Relaxed structures: HgCoC4N4Se4

The amount of B in HgCoC4N4Se4 was varied, by putting it in place of one C atom in cells of 28 and 14 atoms. In each cell the atoms and the lattice relaxed.

HgCoC4N4Se4 (I-4), spin-polarized, relaxed in r2SCAN:
{"group": "I-4", "cell": {"a": 11.263, "c": 4.88}, "sites": [["C", "8g", 0.0694, 0.2852, 0.8924], ["Co", "2c", 0, 0.5, 0.25], ["Hg", "2a", 0, 0, 0], ["N", "8g", 0.0418, 0.3669, 0.0242], ["Se", "8g", 0.1149, 0.1614, 0.6867]]}

HgCoC4N4Se4 (I-4), spin-polarized, relaxed in r2SCAN+rVV10 (doubtful: it relaxed to a cell whose proportions differ from the given one's by over 8%):
{"group": "I-4", "cell": {"a": 11.28, "c": 4.473}, "sites": [["C", "8g", 0.0773, 0.7169, 0.12], ["Co", "2d", 0, 0.5, 0.75], ["Hg", "2a", 0, 0, 0], ["N", "8g", 0.0462, 0.6337, 0.9869], ["Se", "8g", 0.1274, 0.8438, 0.325]]}

B substituting for C in HgCoC4N4Se4 (I-4), 12.5% B, spin-polarized, relaxed in r2SCAN:
28
Lattice="-5.6543 5.5965 -2.3796 -5.6281 -5.6052 -2.4555 -0.0664 0.0719 9.8113" pbc="T T T"
Se -9.482 1.326 -3.266
N -6.114 -1.489 -2.289
Co -5.657 0.008 -1.178
N -4.144 -0.447 -0.087
N -7.164 0.472 -0.079
Hg -11.281 0.015 0.041
C -3.209 -0.75 0.538
C -8.085 0.796 0.555
Se -7.058 -3.772 0.978
Se -4.409 3.769 0.996
Se -1.802 -1.26 1.525
Se -9.478 1.331 1.549
C -6.474 -2.388 1.939
C -4.948 2.391 2.018
N -6.098 -1.468 2.552
N -5.264 1.478 2.664
Co -5.764 -0.05 3.795
N -4.155 -0.424 4.774
N -7.119 0.505 4.781
Hg -11.312 0.096 4.99
C -3.238 -0.735 5.425
B -8.133 0.875 5.492
Se -6.945 -3.697 5.804
Se -4.419 3.882 5.881
Se -1.85 -1.244 6.428
C -6.47 -2.321 6.848
C -4.934 2.491 6.886
N -5.245 1.577 7.536

B substituting for C in HgCoC4N4Se4 (I-4), 12.5% B, spin-polarized, relaxed in PBEsol:
28
Lattice="-5.6276 5.564 -2.3866 -5.5479 -5.5067 -2.4354 -0.072 0.0477 9.798" pbc="T T T"
Se -9.395 1.279 -3.223
N -6.07 -1.428 -2.272
Co -5.637 0.029 -1.173
N -4.145 -0.406 -0.123
N -7.094 0.464 -0.071
Hg -11.175 0.101 0.019
C -3.206 -0.693 0.521
C -8.013 0.768 0.593
Se -4.472 3.786 0.902
Se -6.919 -3.681 0.986
Se -1.805 -1.178 1.534
Se -9.399 1.273 1.619
C -6.373 -2.306 2
C -4.929 2.404 1.963
N -6.017 -1.39 2.642
N -5.183 1.484 2.644
Co -5.625 0.043 3.819
N -7.073 0.503 4.697
N -4.074 -0.402 4.784
C -3.158 -0.714 5.454
B -8.076 0.82 5.458
Se -6.818 -3.665 5.757
Se -4.451 3.84 5.854
Se -1.775 -1.218 6.467
C -6.396 -2.287 6.826
C -4.963 2.461 6.881
Hg -5.59 -5.411 7.369
N -5.269 1.546 7.55

B substituting for C in HgCoC4N4Se4 (I-4), 12.5% B, spin-polarized, relaxed in HSE06 (doubtful: it relaxed to a cell whose proportions differ from the given one's by over 8%):
28
Lattice="-5.7076 5.6738 -2.5914 -5.6196 -5.6367 -2.7124 -0.1244 0.105 10.8964" pbc="T T T"
Se -9.457 1.24 -3.78
N -6.091 -1.508 -2.439
N -5.312 1.558 -2.409
Co -5.71 0.018 -1.273
N -4.161 -0.378 -0.144
N -7.239 0.416 -0.119
C -3.247 -0.626 0.522
C -8.125 0.701 0.57
Se -6.832 -3.705 1.2
Se -4.686 3.829 1.269
Se -1.868 -1.063 1.592
Se -9.462 1.189 1.666
C -6.359 -2.362 2.291
C -5.125 2.471 2.364
Hg -5.758 5.715 2.85
N -6.074 -1.47 2.974
N -5.379 1.575 3.05
Co -5.785 0.015 4.208
N -4.187 -0.361 5.28
N -7.197 0.504 5.281
C -3.285 -0.609 5.962
B -8.199 0.853 6.013
Se -6.837 -3.619 6.602
Se -4.695 3.921 6.733
Se -1.92 -1.043 7.049
C -6.444 -2.284 7.742
C -5.168 2.561 7.808
Hg -5.752 -5.521 8.159

B substituting for C in HgCoC4N4Se4 (I-4), 25% B, spin-polarized, relaxed in r2SCAN:
14
Lattice="-0.0659 0.0791 4.9829 5.7356 -5.6311 -2.6433 5.6045 5.5611 2.5026" pbc="T T T"
N 7.216 -0.504 -0.252
C 8.145 -0.804 0.389
B 3.233 0.789 0.48
Se 4.33 -3.733 0.832
Se 9.54 -1.302 1.386
Se 1.82 1.328 1.534
C 4.867 -2.375 1.852
C 6.342 2.362 1.966
N 5.214 -1.476 2.511
N 6.031 1.457 2.627
Co 5.533 -0.062 3.762
N 4.175 0.485 4.749
Hg 0.011 0.102 4.967
Se 6.809 3.812 5.918

B substituting for C in HgCoC4N4Se4 (I-4), 25% B, spin-polarized, relaxed in PBEsol:
14
Lattice="-0.0914 0.0912 4.9603 5.7004 -5.5939 -2.6753 5.5205 5.5005 2.4758" pbc="T T T"
N 7.136 -0.522 -0.305
C 8.07 -0.798 0.355
B 3.2 0.719 0.463
Se 4.324 -3.721 0.762
Se 9.468 -1.268 1.37
Se 1.818 1.248 1.586
C 4.799 -2.354 1.809
C 6.23 2.351 1.914
N 5.11 -1.45 2.494
N 5.942 1.43 2.58
Co 5.476 -0.048 3.694
N 4.094 0.455 4.659
Hg 0.002 0.142 4.966
Se 6.65 3.824 5.839

B substituting for C in HgCoC4N4Se4 (I-4), 25% B, spin-polarized, relaxed in r2SCAN+rVV10 (doubtful: it relaxed to a cell whose proportions differ from the given one's by over 8%):
14
Lattice="-0.0425 0.0483 4.5097 5.705 -5.5906 -2.3315 5.6688 5.5935 2.2572" pbc="T T T"
N 7.243 -0.49 -0.135
C 8.189 -0.843 0.452
B 3.201 0.917 0.503
Se 4.14 -3.8 0.77
Se 9.623 -1.41 1.353
Se 1.738 1.48 1.474
C 4.779 -2.395 1.659
C 6.51 2.407 1.729
N 5.202 -1.471 2.235
N 6.153 1.483 2.338
Co 5.581 -0.033 3.435
N 4.195 0.558 4.355
Hg 0.026 0.077 4.494
Se 7.064 3.865 5.297

B substituting for C in HgCoC4N4Se4 (I-4), 25% B, spin-polarized, relaxed in HSE06 (doubtful: it relaxed to a cell whose proportions differ from the given one's by over 8%):
14
Lattice="-0.1291 0.1074 5.5406 5.8723 -5.7878 -3.0395 5.5709 5.6091 2.7419" pbc="T T T"
N 7.293 -0.559 -0.415
C 8.211 -0.793 0.251
B 3.281 0.645 0.361
Se 4.639 -3.759 0.945
Se 9.593 -1.209 1.324
Se 1.927 1.172 1.483
C 5.044 -2.443 2.097
C 6.202 2.37 2.242
N 5.285 -1.571 2.82
N 5.939 1.476 2.926
Co 5.549 -0.093 4.073
N 4.13 0.379 5.149
Hg -0.124 0.11 5.51
Se 6.54 3.837 6.7
